Computed properties of MnBiFeRuO6 (R3)

MnBiFeRuO6 was derived from TiBiFe2O6 (R3; itself made from BiFeO3 by substitution) by replacing Ti by Mn, then replacing 50% of the Fe by Ru in an ordered pattern.

Method
Structure relaxed by PBEsol in the program GPAW. Relaxed separately: the machine-learned potential CHGNet 0.3.0.

Computing times, on virtual CPUs of a shared server
Method | k-points | One run
PBEsol (GPAW) | 8×8×8 | 6.5 min on 8 CPUs
CHGNet 0.3.0 | n/a | under 1 s on 1 CPU
One run is the wall time to compute the 10-atom cell from scratch, at fixed geometry with those k-points, plus any analysis of its bands, orbitals and charges, which differs between methods.

PBEsol often misses the gap of magnetic compounds like this one. The formation energy's elemental references include antiferromagnetic fcc Mn. The density of states is a broadened average over interpolated bands, and can be 20% or more from the value at the Fermi level itself. Bulk MnBiFeRuO6 was computed with parallel spins. At its relaxed geometry under PBEsol, the lower of two antiparallel starts ends about 70 meV per magnetic atom lower, so the moment, gap and stability given are not the ground state's. A review of the runs doubts the density of states, as the average over energy may be far from the value at the Fermi level itself, and can even change the other way.

Structure
data_MnBiFeRuO6
_symmetry_space_group_name_H-M 'R3'
_symmetry_Int_Tables_number 146
_cell_length_a 5.302
_cell_length_b 5.302
_cell_length_c 13.922
_cell_angle_alpha 90
_cell_angle_beta 90
_cell_angle_gamma 120
loop_
_atom_site_label
_atom_site_fract_x
_atom_site_fract_y
_atom_site_fract_z
O1 0.3258 0.3327 0.2084
O2 0.0258 0.4144 0.0577
Mn1 0 0 0.4759
Ru1 0 0 0.7987
Fe1 0 0 0.2692
Bi1 0 0 0.0042

Properties
Property | Method and value
Formation energy (eV/atom) | PBEsol gives −1.140
Spin moment per atom (μB) | PBEsol gives 0.80
Volume per atom (Å³) | PBEsol gives 11.30, CHGNet 0.3.0 gives 12.04
Bulk modulus (GPa) | CHGNet 0.3.0 gives 111
Density of states within 0.4 eV of E_F (states/eV per atom) | PBEsol gives 0.65

It has no band gap in PBEsol, and the states at the Fermi level are mainly Fe d and Ru d.

Stability
At 0 K, CHGNet 0.3.0 finds no imaginary vibration in a supercell of 80 atoms.